Relaxed structures: SrCu12

One point defect at a time was put into SrCu12: Cu vacancy (10-fold site); Cu vacancy (14-fold site); Cu vacancy (12-fold site). The perfect cell has 26 atoms. Its lattice was held, and the atoms relaxed.

SrCu12 (C2/m), relaxed in r2SCAN:
{"group": "C2/m", "cell": {"a": 9.78, "b": 8.514, "c": 4.812, "beta": 119.47}, "sites": [["Cu", "4e", 0.25, 0.25, 0], ["Cu", "4f", 0.25, 0.25, 0.5], ["Cu", "4g", 0, 0.3579, 0], ["Cu", "4h", 0, 0.2387, 0.5], ["Cu", "4i", 0.1421, 0.5, 0.6416], ["Cu", "4i", 0.2386, 0, 0.7387], ["Sr", "2a", 0, 0, 0]]}

A neutral Cu vacancy (10-fold site) in SrCu12 (C2/m), 26-atom cell, relaxed in r2SCAN:
25
Lattice="-4.2572 -4.2572 -2.4058 4.2572 -4.2572 -2.4058 -4.2572 -4.2572 7.2174" pbc="T T T"
Cu 0.071 -6.471 -2.469
Cu -1.997 -8.525 -2.408
Cu 1.193 -4.225 -2.346
Cu -2.093 -6.376 -1.208
Cu 2.129 -2.129 -1.203
Cu 0.025 -5.471 -0.051
Cu -2.174 -4.208 -0.057
Cu -3.039 -8.52 0.026
Cu -4.252 -6.299 0
Cu 0.05 -3.062 0.048
Sr 0 0 0
Cu -2.099 -2.118 1.132
Cu -2.129 -6.386 1.203
Cu -2.158 -10.653 1.274
Cu -4.307 -9.709 2.358
Cu -0.005 -6.473 2.406
Sr -4.257 -4.257 2.406
Cu -1.218 -4.252 2.38
Cu -2.083 -8.564 2.462
Cu -4.282 -7.301 2.457
Cu -2.165 -6.396 3.614
Cu -2.129 -2.129 3.609
Cu -5.45 -8.546 4.752
Cu -2.26 -4.247 4.814
Cu -4.328 -6.3 4.875

A neutral Cu vacancy (10-fold site) in SrCu12 (C2/m), 26-atom cell, relaxed in PBEsol:
25
Lattice="-4.2244 -4.2244 -2.3978 4.2244 -4.2244 -2.3978 -4.2244 -4.2244 7.1933" pbc="T T T"
Cu 0.074 -6.446 -2.467
Cu -1.956 -8.458 -2.401
Cu 1.189 -4.196 -2.344
Cu -2.073 -6.329 -1.204
Cu 2.112 -2.112 -1.199
Cu -2.183 -4.173 -0.061
Cu -3.012 -8.455 0.027
Cu -4.217 -6.224 -0.001
Cu 0.026 -5.434 -0.05
Cu 0.047 -3.035 0.045
Sr 0 0 0
Cu -2.078 -2.098 1.125
Cu -2.112 -6.337 1.199
Cu -2.146 -10.576 1.273
Cu -4.271 -9.638 2.353
Cu -4.25 -7.239 2.448
Cu -0.007 -6.449 2.399
Sr -4.224 -4.224 2.398
Cu -1.212 -4.218 2.371
Cu -2.041 -8.5 2.459
Cu -2.151 -6.344 3.602
Cu -2.112 -2.112 3.597
Cu -5.414 -8.477 4.742
Cu -2.268 -4.215 4.799
Cu -4.299 -6.228 4.865

A neutral Cu vacancy (14-fold site) in SrCu12 (C2/m), 26-atom cell, relaxed in r2SCAN:
25
Lattice="-4.2572 -4.2572 -2.4058 4.2572 -4.2572 -2.4058 -4.2572 -4.2572 7.2174" pbc="T T T"
Cu -2.031 -8.517 -2.416
Cu -0.026 -6.518 -2.416
Sr -4.183 -4.257 -2.406
Cu 1.019 -4.257 -2.406
Cu -2.11 -6.409 -1.195
Cu 2.116 -6.375 -1.206
Cu 2.12 -2.175 -1.225
Cu -3.039 -8.514 0
Cu -4.246 -6.265 -0.009
Cu 0.011 -5.47 0.007
Cu -2.202 -4.254 0.017
Cu 0 -3.033 0.007
Cu -2.11 -10.62 1.195
Cu -6.369 -6.388 1.204
Cu -2.112 -6.384 1.202
Cu -4.257 -9.739 2.399
Cu -2.031 -8.512 2.416
Cu -4.246 -7.302 2.399
Cu 0.011 -6.507 2.415
Sr -4.24 -4.257 2.406
Cu -1.184 -4.257 2.406
Cu -2.138 -10.597 3.63
Cu -2.142 -6.397 3.612
Cu -4.283 -6.254 4.821
Cu -2.202 -4.26 4.794

A neutral Cu vacancy (14-fold site) in SrCu12 (C2/m), 26-atom cell, relaxed in PBEsol:
25
Lattice="-4.2244 -4.2244 -2.3978 4.2244 -4.2244 -2.3978 -4.2244 -4.2244 7.1933" pbc="T T T"
Cu -1.989 -8.45 -2.407
Cu -0.019 -6.508 -2.409
Sr -4.159 -4.224 -2.398
Cu 0.986 -4.224 -2.398
Cu -2.09 -6.353 -1.193
Cu 2.1 -6.324 -1.201
Cu 2.107 -2.153 -1.219
Cu -3.011 -8.449 0
Cu -4.211 -6.191 -0.01
Cu 0.011 -5.43 0.006
Cu -2.212 -4.221 0.017
Cu 0.002 -3.005 0.005
Cu -6.319 -6.337 1.2
Cu -2.095 -6.336 1.198
Cu -4.223 -9.668 2.392
Cu -1.989 -8.448 2.407
Cu -4.213 -7.243 2.392
Cu 0.013 -6.482 2.408
Sr -4.209 -4.224 2.398
Cu -1.18 -4.224 2.398
Cu -2.118 -10.52 3.617
Cu -6.315 -6.32 3.59
Cu -2.125 -6.349 3.599
Cu -4.243 -6.165 4.806
Cu -2.212 -4.228 4.779

A neutral Cu vacancy (12-fold site) in SrCu12 (C2/m), 26-atom cell, relaxed in r2SCAN:
25
Lattice="-4.2572 -4.2572 -2.4058 4.2572 -4.2572 -2.4058 -4.2572 -4.2572 7.2174" pbc="T T T"
Cu -1.993 -8.514 -2.406
Cu -0.01 -6.599 -2.417
Cu 1.189 -4.372 -2.414
Cu -1.247 -4.343 -2.389
Cu -2.135 -10.612 -1.18
Cu -2.143 -6.386 -1.204
Cu 2.114 -6.386 -1.202
Cu -2.119 -2.173 -1.223
Cu -0.02 -5.462 -0.053
Cu -3.068 -8.399 0.008
Cu -4.267 -6.173 0.011
Cu -2.324 -4.257 0
Cu -0.02 -3.052 0.053
Sr -0.061 -8.512 0.175
Cu -2.119 -6.342 1.223
Cu -4.168 -7.305 2.342
Cu -6.354 -8.514 2.406
Cu 0.023 -6.266 2.424
Cu -1.247 -4.171 2.389
Cu -4.168 -9.724 2.47
Cu -6.385 -6.39 3.63
Cu -2.127 -6.382 3.588
Sr -0.061 -8.516 4.636
Cu -4.235 -6.506 4.794
Cu -2.135 -6.417 5.991

A neutral Cu vacancy (12-fold site) in SrCu12 (C2/m), 26-atom cell, relaxed in PBEsol:
25
Lattice="-4.2244 -4.2244 -2.3978 4.2244 -4.2244 -2.3978 -4.2244 -4.2244 7.1933" pbc="T T T"
Cu -1.958 -8.449 -2.398
Cu -0.006 -6.552 -2.408
Cu -1.238 -4.29 -2.387
Cu 1.186 -4.32 -2.407
Cu -2.113 -10.534 -1.18
Cu -2.122 -6.336 -1.199
Cu 2.102 -6.337 -1.199
Cu -3.038 -8.353 0.01
Cu -4.23 -6.121 0.01
Cu -0.015 -5.426 -0.043
Cu -2.312 -4.224 0
Cu -0.015 -3.023 0.043
Sr -0.053 -8.448 0.151
Cu -2.107 -10.547 1.22
Cu -2.103 -6.312 1.219
Cu -4.155 -7.246 2.347
Cu -4.155 -9.652 2.448
Cu 0.026 -6.263 2.412
Cu -1.238 -4.159 2.387
Cu -2.107 -6.35 3.576
Sr -0.053 -8.45 4.644
Cu -4.199 -6.41 4.781
Cu -2.131 -4.224 4.796
Cu -6.328 -6.361 5.974
Cu -2.113 -6.363 5.975
